Relaxed structures: Sc4Rh2AuCu

Films of Sc4Rh2AuCu with (10-10) faces were cut to different thicknesses. Each has the bulk's composition, and bare surfaces. Indices refer to the conventional cell of the ordered crystal (R-3m). On the cubic axes of the simpler crystal in which Cu and Au aren't told apart, (10-10) is of the type {211}. The in-plane lattice was held at the bulk's, and all atoms relaxed.

Sc4Rh2AuCu (R-3m), relaxed in PBEsol:
{"group": "R-3m", "cell": {"a": 4.576, "c": 22.455}, "sites": [["Au", "3b", 0, 0, 0.5], ["Cu", "3a", 0, 0, 0], ["Rh", "6c", 0, 0, 0.2502], ["Sc", "6c", 0, 0, 0.1223], ["Sc", "6c", 0, 0, 0.3726]]}

The (10-10) surface of Sc4Rh2AuCu (R-3m), 4.0 Å film, relaxed in r2SCAN:
24
Lattice="4.6118 0 0 0 22.6392 0 0 0 15.6421" pbc="T T F"
Sc 2.306 4.277 6.321
Sc 2.306 15.879 6.383
Au 2.306 18.889 6.437
Cu 2.306 7.845 6.596
Sc 2.306 10.498 6.562
Sc 2.306 21.684 6.628
Rh 2.306 13.321 7.069
Rh 2.306 1.799 7.386
Sc 0 6.689 7.462
Rh 0 9.419 7.634
Sc 0 17.929 7.65
Au 0 3.773 7.821
Cu 0 15.093 7.821
Sc 0 12.257 7.993
Rh 0 20.767 8.008
Sc 0 0.858 8.18
Rh 2.306 5.747 8.256
Rh 2.306 16.865 8.573
Sc 2.306 8.501 9.014
Cu 2.306 22.341 9.046
Sc 2.306 19.688 9.081
Au 2.306 11.297 9.205
Sc 2.306 3.27 9.321
Sc 2.306 14.306 9.259

The (10-10) surface of Sc4Rh2AuCu (R-3m), 4.0 Å film, relaxed in PBEsol:
24
Lattice="4.5763 0 0 0 22.4548 0 0 0 15.6421" pbc="T T F"
Sc 2.288 4.426 6.375
Sc 2.288 15.74 6.39
Au 2.288 18.744 6.434
Sc 2.288 21.513 6.52
Sc 2.288 10.355 6.628
Cu 2.288 7.707 6.713
Rh 2.288 13.194 7.081
Rh 2.288 1.832 7.208
Sc 0 6.633 7.621
Sc 0 17.779 7.633
Au 0 3.742 7.821
Rh 0 9.338 7.769
Cu 0 14.97 7.821
Rh 0 20.602 7.873
Sc 0 0.852 8.021
Sc 0 12.16 8.009
Rh 2.288 5.653 8.434
Rh 2.288 16.746 8.561
Cu 2.288 22.233 8.929
Sc 2.288 19.585 9.014
Sc 2.288 8.427 9.122
Au 2.288 11.196 9.208
Sc 2.288 3.059 9.267
Sc 2.288 14.2 9.253

The (10-10) surface of Sc4Rh2AuCu (R-3m), 5.3 Å film, relaxed in r2SCAN:
32
Lattice="4.6118 0 0 0 22.6392 0 0 0 16.9632" pbc="T T F"
Sc 2.306 4.665 6.467
Sc 2.306 21.644 6.513
Sc 2.306 15.793 6.63
Au 2.306 18.774 6.616
Sc 2.306 10.312 6.683
Rh 2.306 1.721 6.774
Cu 2.306 7.574 6.779
Rh 2.306 13.052 6.873
Sc 0 1.015 7.647
Au 0 3.864 7.68
Sc 0 6.731 7.69
Sc 0 12.397 7.784
Sc 0 17.92 7.796
Cu 0 15.179 8.008
Rh 0 20.929 7.973
Rh 0 9.496 8.081
Rh 2.306 5.597 8.882
Rh 2.306 16.803 8.99
Cu 2.306 22.553 8.955
Sc 2.306 2.696 9.179
Sc 2.306 19.812 9.167
Sc 2.306 8.362 9.273
Au 2.306 11.229 9.283
Sc 2.306 14.078 9.316
Rh 0 2.04 10.091
Cu 0 7.519 10.184
Rh 0 13.372 10.19
Sc 0 4.781 10.281
Au 0 18.959 10.347
Sc 0 21.939 10.333
Sc 0 16.088 10.45
Sc 0 10.428 10.496

The (10-10) surface of Sc4Rh2AuCu (R-3m), 5.3 Å film, relaxed in PBEsol:
32
Lattice="4.5763 0 0 0 22.4548 0 0 0 16.9632" pbc="T T F"
Sc 2.288 4.607 6.473
Sc 2.288 21.488 6.52
Sc 2.288 15.682 6.631
Au 2.288 18.647 6.64
Sc 2.288 10.228 6.681
Rh 2.288 1.746 6.808
Cu 2.288 7.513 6.794
Rh 2.288 12.969 6.876
Sc 0 1 7.671
Au 0 3.821 7.704
Sc 0 6.666 7.699
Sc 0 12.284 7.772
Sc 0 17.77 7.797
Cu 0 15.047 8.006
Rh 0 20.748 7.971
Rh 0 9.422 8.084
Rh 2.288 5.548 8.879
Rh 2.288 16.676 8.993
Cu 2.288 22.378 8.958
Sc 2.288 2.686 9.191
Sc 2.288 19.654 9.166
Sc 2.288 8.304 9.264
Au 2.288 11.149 9.26
Sc 2.288 13.97 9.292
Rh 0 2.001 10.088
Cu 0 7.457 10.17
Rh 0 13.224 10.156
Sc 0 4.742 10.282
Au 0 18.777 10.324
Sc 0 21.743 10.332
Sc 0 15.937 10.444
Sc 0 10.363 10.49

The (10-10) surface of Sc4Rh2AuCu (R-3m), 6.6 Å film, relaxed in r2SCAN:
40
Lattice="4.6118 0 0 0 22.6392 0 0 0 18.2843" pbc="T T F"
Sc 2.306 10.335 6.511
Sc 2.306 21.726 6.529
Sc 2.306 4.675 6.56
Sc 2.306 15.905 6.596
Au 2.306 18.822 6.55
Cu 2.306 7.552 6.684
Rh 2.306 13.185 6.764
Rh 2.306 1.784 6.858
Sc 0 6.772 7.73
Sc 0 12.377 7.713
Sc 0 0.993 7.796
Sc 0 17.951 7.757
Au 0 3.956 7.865
Rh 0 9.551 7.888
Rh 0 20.877 7.877
Cu 0 15.248 7.969
Cu 2.306 0 9.142
Rh 2.306 5.772 9.116
Sc 2.306 8.525 9.136
Au 2.306 11.32 9.142
Sc 2.306 14.114 9.148
Sc 2.306 19.875 9.105
Sc 2.306 2.764 9.18
Rh 2.306 16.868 9.168
Cu 0 7.391 10.315
Rh 0 1.762 10.408
Rh 0 13.088 10.397
Au 0 18.684 10.419
Sc 0 4.688 10.528
Sc 0 21.646 10.488
Sc 0 10.262 10.572
Sc 0 15.867 10.554
Rh 2.306 20.855 11.426
Rh 2.306 9.454 11.52
Cu 2.306 15.088 11.6
Au 2.306 3.818 11.734
Sc 2.306 6.735 11.688
Sc 2.306 17.965 11.725
Sc 2.306 0.913 11.755
Sc 2.306 12.305 11.773

The (10-10) surface of Sc4Rh2AuCu (R-3m), 6.6 Å film, relaxed in PBEsol:
40
Lattice="4.5763 0 0 0 22.4548 0 0 0 18.2843" pbc="T T F"
Sc 2.288 10.254 6.527
Sc 2.288 21.557 6.538
Sc 2.288 4.628 6.578
Sc 2.288 15.778 6.612
Au 2.288 18.675 6.558
Cu 2.288 7.489 6.696
Rh 2.288 13.083 6.791
Rh 2.288 1.787 6.887
Sc 0 6.708 7.743
Sc 0 12.273 7.725
Sc 0 0.981 7.813
Sc 0 17.805 7.759
Au 0 3.903 7.879
Rh 0 9.473 7.902
Rh 0 20.7 7.876
Cu 0 15.113 7.976
Cu 2.288 0 9.142
Rh 2.288 5.707 9.114
Sc 2.288 8.448 9.129
Au 2.288 11.227 9.142
Sc 2.288 19.711 9.089
Sc 2.288 2.744 9.196
Sc 2.288 14.006 9.155
Rh 2.288 16.748 9.17
Cu 0 7.342 10.308
Rh 0 1.755 10.408
Rh 0 12.982 10.383
Au 0 18.552 10.406
Sc 0 4.65 10.525
Sc 0 15.747 10.541
Sc 0 21.474 10.471
Sc 0 10.181 10.56
Rh 2.288 20.668 11.397
Rh 2.288 9.372 11.493
Cu 2.288 14.966 11.588
Sc 2.288 0.898 11.746
Au 2.288 3.779 11.727
Sc 2.288 6.677 11.672
Sc 2.288 17.827 11.706
Sc 2.288 12.201 11.757
